Relaxed structures: La2PdZn4Ga3

One point defect at a time was put into La2PdZn4Ga3: Pd-on-Zn antisite (site 3 of 3); Zn interstitial. The perfect cell has 30 atoms. Its lattice was held, and the atoms relaxed.

La2PdZn4Ga3 (P-4m2), relaxed in r2SCAN+SOC:
{"group": "P-4m2", "cell": {"a": 4.373, "c": 10.174}, "sites": [["Ga", "1b", 0.5, 0.5, 0], ["Ga", "2g", 0, 0.5, 0.6332], ["La", "2g", 0, 0.5, 0.2478], ["Pd", "1a", 0, 0, 0], ["Zn", "1c", 0.5, 0.5, 0.5], ["Zn", "1d", 0, 0, 0.5], ["Zn", "2g", 0, 0.5, 0.8753]]}

A neutral Pd-on-Zn antisite (site 3 of 3) in La2PdZn4Ga3 (P-4m2), 30-atom cell, relaxed in r2SCAN:
30
Lattice="4.3799 -4.3799 0 4.3799 8.7599 0 0 0 10.1472" pbc="T T T"
Pd 4.38 0 0.005
Pd 4.406 -4.108 0.06
Pd 4.354 4.108 0.06
Zn 6.57 4.38 1.217
Zn 2.212 -0.002 1.28
Zn 6.548 0.002 1.28
La 4.38 6.57 2.443
La 4.389 -2.192 2.566
La 4.371 2.192 2.566
Ga 2.17 -0.02 3.734
Ga 2.21 4.4 3.734
Ga 6.57 4.38 3.685
Zn 4.38 0 5.051
Zn 2.19 2.19 5.061
Zn 6.647 2.217 5.075
Zn 4.411 4.453 5.074
Zn 6.492 6.543 5.075
Zn 4.349 8.687 5.074
Ga 4.348 -2.206 6.344
Ga 4.411 2.206 6.344
Ga 4.38 6.57 6.56
La 2.134 -0.021 7.615
La 2.246 4.401 7.615
La 6.57 4.38 7.706
Zn 4.428 -2.077 8.769
Zn 4.332 2.077 8.769
Pd 4.38 6.57 9.035
Ga 2.276 -2.158 10.133
Ga 2.19 2.19 10.142
Ga 6.484 2.158 10.133

A neutral Pd-on-Zn antisite (site 3 of 3) in La2PdZn4Ga3 (P-4m2), 30-atom cell, relaxed in PBEsol:
30
Lattice="4.2845 -4.2845 0 4.2845 8.5691 0 0 0 10.2939" pbc="T T T"
Pd 4.285 0 0.002
Pd 4.367 -3.984 0.052
Pd 4.202 3.984 0.052
Zn 6.427 4.285 1.193
Zn 2.196 0.02 1.39
Zn 6.373 -0.02 1.39
La 4.285 6.427 2.423
La 4.294 -2.144 2.625
La 4.275 2.144 2.625
Ga 6.427 4.285 3.671
Ga 2.108 -0.033 3.819
Ga 2.176 4.317 3.819
Zn 4.285 0 5.13
Zn 2.142 2.142 5.139
Zn 6.532 2.204 5.146
Zn 8.504 4.187 5.143
Zn 4.35 4.383 5.143
Zn 6.321 6.365 5.146
Ga 4.236 -2.173 6.419
Ga 4.333 2.173 6.419
Ga 4.285 6.427 6.693
La 2.086 -0.02 7.699
La 2.199 4.304 7.699
La 6.427 4.285 7.892
Zn 4.344 -2.009 8.823
Zn 4.225 2.009 8.823
Pd 4.285 6.427 9.175
Ga 2.275 -2.046 10.286
Ga 6.294 2.046 10.286
Ga 2.142 2.142 10.29

A neutral Pd-on-Zn antisite (site 3 of 3) in La2PdZn4Ga3 (P-4m2), 30-atom cell, relaxed in r2SCAN+SOC:
30
Lattice="4.3731 -4.3731 0 4.3731 8.7461 0 0 0 10.1737" pbc="T T T"
Pd 4.373 0 0.003
Pd 4.402 -4.099 0.06
Pd 4.344 4.099 0.06
Zn 6.56 4.373 1.219
Zn 2.211 0 1.29
Zn 6.535 0 1.29
La 4.373 6.56 2.444
La 4.382 -2.188 2.575
La 4.364 2.188 2.575
Ga 2.165 -0.021 3.746
Ga 2.208 4.394 3.746
Ga 6.56 4.373 3.691
Zn 4.373 0 5.065
Zn 2.187 2.187 5.074
Zn 6.639 2.216 5.089
Zn 4.406 4.448 5.087
Zn 6.48 6.53 5.089
Zn 4.34 8.671 5.087
Ga 4.341 -2.203 6.36
Ga 4.405 2.203 6.36
Ga 4.373 6.56 6.58
La 2.131 -0.021 7.633
La 2.242 4.394 7.633
La 6.56 4.373 7.732
Zn 4.422 -2.072 8.786
Zn 4.324 2.072 8.786
Pd 4.373 6.56 9.058
Ga 2.276 -2.151 10.161
Ga 2.187 2.187 10.169
Ga 6.47 2.151 10.161

A neutral Zn interstitial in La2PdZn4Ga3 (P-4m2), 30-atom cell, relaxed in r2SCAN:
31
Lattice="4.3799 -4.3799 0 4.3799 8.7599 0 0 0 10.1472" pbc="T T T"
Ga 2.19 -2.19 0.109
Pd 4.562 -0.105 0.122
Zn 0 0 0.086
Ga 6.595 1.97 0.137
Ga 2.165 2.41 0.137
Pd 4.198 4.485 0.122
Zn 2.23 0.078 1.237
Zn 6.529 4.302 1.237
Zn 2.19 4.38 1.669
La 4.357 -2.197 2.621
La 4.38 2.19 2.569
La 4.403 6.577 2.621
Ga 2.192 -0.005 3.675
Ga 6.568 4.385 3.675
Ga 2.19 4.38 4.038
Zn 0 0 4.955
Zn 2.19 -2.19 5.096
Zn 4.278 0.089 5.132
Zn 4.482 4.291 5.132
Zn 2.25 2.059 5.16
Zn 6.51 2.321 5.16
Ga 4.408 -2.106 6.373
Ga 4.352 6.486 6.373
Ga 4.38 2.19 6.571
Pd 0 0 7.491
La 2.19 4.38 7.548
La 2.571 0.025 7.93
La 6.189 4.355 7.93
Zn 4.428 -2.252 8.927
Zn 4.331 6.632 8.927
Zn 4.38 2.19 9.156

A neutral Zn interstitial in La2PdZn4Ga3 (P-4m2), 30-atom cell, relaxed in PBEsol:
31
Lattice="4.2845 -4.2845 0 4.2845 8.5691 0 0 0 10.2939" pbc="T T T"
Ga 2.142 -2.142 0.117
Pd 4.485 -0.088 0.127
Zn 0 0 0.084
Pd 4.084 4.373 0.127
Ga 6.43 1.906 0.152
Ga 2.139 2.379 0.152
Zn 2.197 0.086 1.269
Zn 6.372 4.199 1.269
Zn 2.142 4.285 1.756
La 4.262 -2.148 2.642
La 4.285 2.142 2.624
La 4.307 6.433 2.642
Ga 2.133 -0.012 3.698
Ga 6.436 4.296 3.698
Ga 2.142 4.285 4.116
Zn 0 0 5.032
Zn 2.142 -2.142 5.151
Zn 4.161 0.082 5.204
Zn 2.195 1.994 5.226
Zn 6.375 2.29 5.226
Zn 4.408 4.202 5.204
Ga 4.305 -2.046 6.474
Ga 4.264 6.331 6.474
Ga 4.285 2.142 6.663
Pd 0 0 7.572
La 2.142 4.285 7.655
La 2.539 0.019 8.08
La 6.03 4.266 8.08
Zn 4.36 -2.2 9.036
Zn 4.209 6.485 9.036
Zn 4.285 2.142 9.235

A neutral Zn interstitial in La2PdZn4Ga3 (P-4m2), 30-atom cell, relaxed in r2SCAN+SOC:
31
Lattice="4.3731 -4.3731 0 4.3731 8.7461 0 0 0 10.1737" pbc="T T T"
Ga 2.187 -2.187 0.11
Pd 4.558 -0.104 0.122
Zn 0 0 0.085
Ga 6.583 1.964 0.139
Ga 2.163 2.409 0.139
Pd 4.188 4.477 0.122
Zn 2.229 0.079 1.242
Zn 6.517 4.294 1.242
Zn 2.187 4.373 1.679
La 4.35 -2.194 2.627
La 4.373 2.187 2.577
La 4.396 6.567 2.627
Ga 2.188 -0.005 3.682
Ga 6.558 4.378 3.682
Ga 2.187 4.373 4.049
Zn 0 0 4.97
Zn 2.187 -2.187 5.107
Zn 4.27 0.088 5.146
Zn 4.477 4.285 5.146
Zn 2.246 2.055 5.172
Zn 6.5 2.318 5.172
Ga 4.399 -2.102 6.39
Ga 4.347 6.475 6.39
Ga 4.373 2.187 6.587
Pd 0 0 7.509
La 2.187 4.373 7.565
La 2.57 0.024 7.954
La 6.176 4.349 7.954
Zn 4.425 -2.249 8.948
Zn 4.322 6.622 8.948
Zn 4.373 2.187 9.176
